Relaxed structures: CaPbPt3O8

A uniaxial stress strained CaPbPt3O8 along [11-20]. Positive strain is tensile. The atoms and the rest of the lattice relaxed, so that the only stress is the imposed one.

CaPbPt3O8 (R3m), -1.5% uniaxial strain along [11-20], relaxed in LDA (VASP):
{"group": "Cm", "cell": {"a": 10.89, "b": 6.156, "c": 6.364, "beta": 125.13}, "sites": [["Ca", "2a", 0.1434, 0, 0.4329], ["O", "2a", 0.1056, 0.5, 0.822], ["O", "2a", 0.1198, 0, 0.7879], ["O", "2a", 0.3874, 0.5, 0.2063], ["O", "2a", 0.3951, 0, 0.1796], ["O", "4b", 0.1588, 0.2697, 0.2015], ["O", "4b", 0.3347, 0.2176, 0.7928], ["Pb", "2a", 0.3611, 0.5, 0.58], ["Pt", "2a", 0.0001, 0.5, 0.0005], ["Pt", "4b", 0.2503, 0.2499, 0.001]]}

CaPbPt3O8 (R3m), +1.5% uniaxial strain along [11-20], relaxed in LDA (VASP):
{"group": "Cm", "cell": {"a": 10.759, "b": 6.343, "c": 6.252, "beta": 124.6}, "sites": [["Ca", "2a", 0.1445, 0, 0.4305], ["O", "2a", 0.1093, 0.5, 0.8227], ["O", "2a", 0.1211, 0, 0.7944], ["O", "2a", 0.3855, 0.5, 0.1997], ["O", "2a", 0.3911, 0, 0.1789], ["O", "4b", 0.1577, 0.274, 0.2044], ["O", "4b", 0.3362, 0.2123, 0.7897], ["Pb", "2a", 0.3599, 0.5, 0.5831], ["Pt", "2a", 0.0003, 0.5, 0.0011], ["Pt", "4b", 0.2503, 0.2499, 0.0006]]}

CaPbPt3O8 (R3m), +3% uniaxial strain along [11-20], relaxed in LDA (VASP):
{"group": "Cm", "cell": {"a": 10.692, "b": 6.437, "c": 6.186, "beta": 124.25}, "sites": [["Ca", "2a", 0.145, 0, 0.4292], ["O", "2a", 0.1112, 0.5, 0.8227], ["O", "2a", 0.1215, 0, 0.7977], ["O", "2a", 0.3847, 0.5, 0.1966], ["O", "2a", 0.389, 0, 0.1789], ["O", "4b", 0.1571, 0.2765, 0.2062], ["O", "4b", 0.3371, 0.2095, 0.7878], ["Pb", "2a", 0.3593, 0.5, 0.5846], ["Pt", "2a", 0.0004, 0.5, 0.0013], ["Pt", "4b", 0.2502, 0.2499, 0.0004]]}

CaPbPt3O8 (R3m), +3% uniaxial strain along [11-20], other dimensions held, relaxed in LDA (VASP):
{"group": "Cm", "cell": {"a": 10.825, "b": 6.437, "c": 6.31, "beta": 124.88}, "sites": [["Ca", "2a", 0.1447, 0, 0.4294], ["O", "2a", 0.1106, 0.5, 0.8273], ["O", "2a", 0.1219, 0, 0.7958], ["O", "2a", 0.3841, 0.5, 0.1986], ["O", "2a", 0.3897, 0, 0.1742], ["O", "4b", 0.1579, 0.2752, 0.2028], ["O", "4b", 0.3364, 0.2115, 0.7913], ["Pb", "2a", 0.3596, 0.5, 0.5846], ["Pt", "2a", 0.0003, 0.5, 0.0011], ["Pt", "4b", 0.2502, 0.2499, 0.0004]]}
